Trigonal Na3Bi2PS6 from first principles

Na3Bi2PS6 was derived from Ag3Bi2SbS6 (P3m1; itself made from AgBiS2 by substitution) by replacing Sb by P, then replacing Ag by Na.

How was it computed?
Structure relaxed by PBE in the program VASP. Relaxed separately: the machine-learned potential MACE-MPA-0.

Computing times, on virtual CPUs of a shared server
Method | k-points | One run
PBE (VASP) | 9×9×2 | 4 min on 1 CPU
MACE-MPA-0 | n/a | under 1 s on 1 CPU
One run is the wall time to compute the 12-atom cell from scratch, at fixed geometry with those k-points, plus any analysis of its bands, orbitals and charges, which differs between methods.

A machine-learned potential finds that this structure, once disturbed, distorts and gains at least 76 meV per atom. Spin-orbit coupling is left out of the properties listed below, though the crystal holds Bi. The formation energy's elemental references include orthorhombic P and the S8 molecule.

Where are the atoms?
The crystal is trigonal (P-3m1). Its primitive cell in POSCAR format:
Na3Bi2PS6
1.0
3.9317 0 0
-1.9659 3.405 0
0 0 20.2848
S Na P Bi
6 3 1 2
Direct
0.6667 0.3333 0.5769
0 0 0.7565
0.3333 0.6667 0.922
0 0 0.2295
0.6667 0.3333 0.1038
0.3333 0.6667 0.4114
0.3333 0.6667 0.6667
0.6667 0.3333 0.3217
0 0 0.0116
0.3333 0.6667 0.1667
0.6667 0.3333 0.8392
0 0 0.4941

Na has 6 S at 2.91 to 2.94 Å; Bi has 6 S at 2.82 Å; P has 6 S at 2.60 Å.

What does the calculation predict?
Band gap (eV): PBE gives 0.18
Formation energy (eV/atom): PBE gives −0.586, MACE-MPA-0 gives −0.596
Volume per atom (Å³): PBE gives 22.63, MACE-MPA-0 gives 22.71
Bulk modulus (GPa): MACE-MPA-0 gives 41

What is known of its stability?
At 0 K, MACE-MPA-0 finds it unstable, with imaginary vibration at the zone centre (down to 244i cm⁻¹).